Relaxed structures: Ga6AsP5

A uniaxial stress strained Ga6AsP5 along [010]. Positive strain is tensile. The atoms and the rest of the lattice relaxed, so that the only stress is the imposed one.

Ga6AsP5 (C222), -1.6% uniaxial strain along [010], relaxed in r2SCAN (VASP):
{"group": "C222", "cell": {"a": 5.512, "b": 16.184, "c": 5.512}, "sites": [["As", "2d", 0, 0, 0.5], ["Ga", "4k", 0.25, 0.25, 0.2531], ["Ga", "8l", 0.2452, 0.4147, 0.7557], ["P", "2b", 0, 0.5, 0], ["P", "4g", 0, 0.1682, 0], ["P", "4h", 0, 0.3329, 0.5]]}

Ga6AsP5 (C222), -1.6% uniaxial strain along [010], relaxed in PBEsol (VASP):
{"group": "C222", "cell": {"a": 5.5, "b": 16.151, "c": 5.5}, "sites": [["As", "2d", 0, 0, 0.5], ["Ga", "4k", 0.25, 0.25, 0.253], ["Ga", "8l", 0.2449, 0.4146, 0.756], ["P", "2b", 0, 0.5, 0], ["P", "4g", 0, 0.1682, 0], ["P", "4h", 0, 0.3329, 0.5]]}

Ga6AsP5 (C222), -0.8% uniaxial strain along [010], relaxed in r2SCAN (VASP):
{"group": "C222", "cell": {"a": 5.498, "b": 16.315, "c": 5.499}, "sites": [["As", "2d", 0, 0, 0.5], ["Ga", "4k", 0.25, 0.25, 0.2531], ["Ga", "8l", 0.2452, 0.4147, 0.7557], ["P", "2b", 0, 0.5, 0], ["P", "4g", 0, 0.1681, 0], ["P", "4h", 0, 0.3329, 0.5]]}

Ga6AsP5 (C222), -0.8% uniaxial strain along [010], relaxed in PBEsol (VASP):
{"group": "C222", "cell": {"a": 5.485, "b": 16.282, "c": 5.485}, "sites": [["As", "2d", 0, 0, 0.5], ["Ga", "4k", 0.25, 0.25, 0.2531], ["Ga", "8l", 0.2449, 0.4146, 0.756], ["P", "2b", 0, 0.5, 0], ["P", "4g", 0, 0.1682, 0], ["P", "4h", 0, 0.3329, 0.5]]}

Ga6AsP5 (C222), +0.8% uniaxial strain along [010], relaxed in r2SCAN (VASP):
{"group": "C222", "cell": {"a": 5.472, "b": 16.579, "c": 5.473}, "sites": [["As", "2d", 0, 0, 0.5], ["Ga", "4k", 0.25, 0.25, 0.253], ["Ga", "8l", 0.2451, 0.4148, 0.7557], ["P", "2b", 0, 0.5, 0], ["P", "4g", 0, 0.1681, 0], ["P", "4h", 0, 0.3329, 0.5]]}

Ga6AsP5 (C222), +0.8% uniaxial strain along [010], relaxed in PBEsol (VASP):
{"group": "C222", "cell": {"a": 5.459, "b": 16.545, "c": 5.459}, "sites": [["As", "2d", 0, 0, 0.5], ["Ga", "4k", 0.25, 0.25, 0.2531], ["Ga", "8l", 0.2449, 0.4146, 0.756], ["P", "2b", 0, 0.5, 0], ["P", "4g", 0, 0.1682, 0], ["P", "4h", 0, 0.3329, 0.5]]}

Ga6AsP5 (C222), +1.6% uniaxial strain along [010], relaxed in r2SCAN (VASP):
{"group": "C222", "cell": {"a": 5.459, "b": 16.71, "c": 5.46}, "sites": [["As", "2d", 0, 0, 0.5], ["Ga", "4k", 0.25, 0.25, 0.2529], ["Ga", "8l", 0.2451, 0.4148, 0.7557], ["P", "2b", 0, 0.5, 0], ["P", "4g", 0, 0.168, 0], ["P", "4h", 0, 0.3329, 0.5]]}

Ga6AsP5 (C222), +1.6% uniaxial strain along [010], relaxed in PBEsol (VASP):
{"group": "C222", "cell": {"a": 5.446, "b": 16.676, "c": 5.446}, "sites": [["As", "2d", 0, 0, 0.5], ["Ga", "4k", 0.25, 0.25, 0.2531], ["Ga", "8l", 0.2449, 0.4146, 0.7561], ["P", "2b", 0, 0.5, 0], ["P", "4g", 0, 0.1682, 0], ["P", "4h", 0, 0.3329, 0.5]]}

Ga6AsP5 (C222), +1.6% uniaxial strain along [010], other dimensions held, relaxed in r2SCAN (VASP):
{"group": "C222", "cell": {"a": 5.486, "b": 16.71, "c": 5.487}, "sites": [["As", "2d", 0, 0, 0.5], ["Ga", "4k", 0.25, 0.25, 0.253], ["Ga", "8l", 0.2452, 0.4148, 0.7557], ["P", "2b", 0, 0.5, 0], ["P", "4g", 0, 0.168, 0], ["P", "4h", 0, 0.3329, 0.5]]}

Ga6AsP5 (C222), +1.6% uniaxial strain along [010], other dimensions held, relaxed in PBEsol (VASP):
{"group": "C222", "cell": {"a": 5.472, "b": 16.676, "c": 5.472}, "sites": [["As", "2d", 0, 0, 0.5], ["Ga", "4k", 0.25, 0.25, 0.253], ["Ga", "8l", 0.2449, 0.4147, 0.756], ["P", "2b", 0, 0.5, 0], ["P", "4g", 0, 0.1681, 0], ["P", "4h", 0, 0.3329, 0.5]]}
